Crystal record: SbFeO3 (R3c)

The starting structure is that of BiFeO3 (R3c), with Bi replaced by Sb.

Method
VASP relaxed the atoms and the lattice in PBE+U, with PBE PAW potentials (O, Fe_pv, Sb), a 520 eV cutoff, Gaussian smearing of 0.05 eV, U = 5.3 eV on Fe d and 5×5×5 k-points along the computed cell's own vectors. r2SCAN was run once at that geometry, with no U, from the same starting spins. The spins are collinear and spin–orbit coupling is left out, so no moment has an orbital part. An atom's moment is the part within a sphere round it, so the atoms' moments needn't add up to the cell's. In a test, such moments on V to Ni lay typically 0.2 to 0.4 μB from measured ordered moments. In a test, a search of spin orders like the one below ended with antiparallel spins for three in four known antiferromagnets, and with parallel ones for seven in eight ferromagnets.

Computing times, on virtual CPUs of a shared server
Method | k-points | Work | Runs | Total CPU time
PBE+U (VASP) | 5×5×5 | 1 cell of 10 atoms, relaxed | 12 | 50 min
r2SCAN (VASP) | 5×5×5 | 1 cell of 10 atoms, fixed geometry | 1 | 6.3 min
A total includes any relaxation, mostly from another method's geometry, and further runs for band edges, spin states, other properties or references, whose cells and meshes can differ.

The PBE+U formation energy is against the pure elements, each relaxed by the same method but with no U on Fe. It includes the fitted corrections of Wang et al. (2021) that the Materials Project uses: −0.687 eV for each O and −2.256 eV for each Fe. In a test on known compounds, such values lay typically 0.05 eV per atom from measured enthalpies, and over 0.18 in one case of ten. It doesn't show whether the crystal is stable against other compounds.

Structure
The crystal is trigonal (R3c). Its 10-atom cell in JSON:
{"lattice_angstrom": [[2.8353, 1.637, 4.8374], [-2.8353, 1.637, 4.8374], [0.0, -3.2739, 4.8374]], "species": ["O", "O", "O", "O", "O", "O", "Fe", "Fe", "Sb", "Sb"], "fractional": [[0.9801, 0.9356, 0.4234], [0.9356, 0.4234, 0.9801], [0.4234, 0.9801, 0.9356], [0.4801, 0.9234, 0.4356], [0.9234, 0.4356, 0.4801], [0.4356, 0.4801, 0.9234], [0.2197, 0.2197, 0.2197], [0.7197, 0.7197, 0.7197], [0.5181, 0.5181, 0.5181], [0.0181, 0.0181, 0.0181]]}

Spin moments in μB, in the same order of atoms:
PBE+U: −0.06 −0.06 −0.06 0.06 0.06 0.06 4.24 −4.24 0.01 −0.01
r2SCAN: −0.08 −0.08 −0.08 0.08 0.08 0.08 4.01 −4.01 0.01 −0.01

Results
Net spin moment of the 10-atom cell: PBE+U gives 0.00 μB, r2SCAN gives 0.00 μB
Formation energy: PBE+U gives −1.671 eV/atom
Volume: PBE+U gives 13.47 Å³ per atom

In PBE+U the state given has antiparallel spins that cancel, and a gap at the computed k-points. Its spins started with sizes of 5 μB on Fe. The crystal was first relaxed from a start with parallel spins, and two other patterns of signs were then tried at that geometry. The lower lay 155 meV per atom of Fe below the first state, so it was relaxed in its turn and is the one given. The first had parallel spins, with a net moment of 10.00 μB for this cell. An order that wasn't tried may lie lower. The relaxation kept the symmetry of the atoms and their starting spins. Any distortions of under 0.02 Å were then averaged out.